Relaxed structures: Co2NiSi6

Hydrostatic pressure was applied to Co2NiSi6. The atoms and the lattice relaxed at each pressure.

Co2NiSi6 (Immm), at 5 GPa, relaxed in PBE (VASP):
{"group": "Immm", "cell": {"a": 3.765, "b": 5.326, "c": 11.284}, "sites": [["Co", "4i", 0, 0, 0.3338], ["Ni", "2a", 0, 0, 0], ["Si", "4h", 0, 0.2468, 0.5], ["Si", "8l", 0, 0.252, 0.1686]]}

Co2NiSi6 (Immm), at 10 GPa, relaxed in PBE (VASP):
{"group": "Immm", "cell": {"a": 3.734, "b": 5.283, "c": 11.194}, "sites": [["Co", "4i", 0, 0, 0.3338], ["Ni", "2a", 0, 0, 0], ["Si", "4h", 0, 0.247, 0.5], ["Si", "8l", 0, 0.2519, 0.1685]]}

Co2NiSi6 (Immm), at 15 GPa, relaxed in PBE (VASP):
{"group": "Immm", "cell": {"a": 3.707, "b": 5.245, "c": 11.112}, "sites": [["Co", "4i", 0, 0, 0.3338], ["Ni", "2a", 0, 0, 0], ["Si", "4h", 0, 0.2471, 0.5], ["Si", "8l", 0, 0.2519, 0.1684]]}

Co2NiSi6 (Immm), at 20 GPa, relaxed in PBE (VASP):
{"group": "Immm", "cell": {"a": 3.683, "b": 5.21, "c": 11.037}, "sites": [["Co", "4i", 0, 0, 0.3338], ["Ni", "2a", 0, 0, 0], ["Si", "4h", 0, 0.2473, 0.5], ["Si", "8l", 0, 0.2518, 0.1684]]}
